Relaxed structures: NiSi2

A uniaxial stress strained NiSi2 along [001]. Positive strain is tensile. The atoms and the rest of the lattice relaxed, so that the only stress is the imposed one.

NiSi2 (Fm-3m), -3% uniaxial strain along [001], relaxed in PBEsol (VASP):
{"group": "I4/mmm", "cell": {"a": 3.861, "c": 5.229}, "sites": [["Ni", "2a", 0, 0, 0], ["Si", "4d", 0, 0.5, 0.25]]}

NiSi2 (Fm-3m), -4.5% uniaxial strain along [001], relaxed in PBEsol (VASP):
{"group": "I4/mmm", "cell": {"a": 3.885, "c": 5.148}, "sites": [["Ni", "2a", 0, 0, 0], ["Si", "4d", 0, 0.5, 0.25]]}

NiSi2 (Fm-3m), -4.5% uniaxial strain along [001], other dimensions held, relaxed in PBEsol (VASP):
{"group": "I4/mmm", "cell": {"a": 3.812, "c": 5.148}, "sites": [["Ni", "2a", 0, 0, 0], ["Si", "4d", 0, 0.5, 0.25]]}
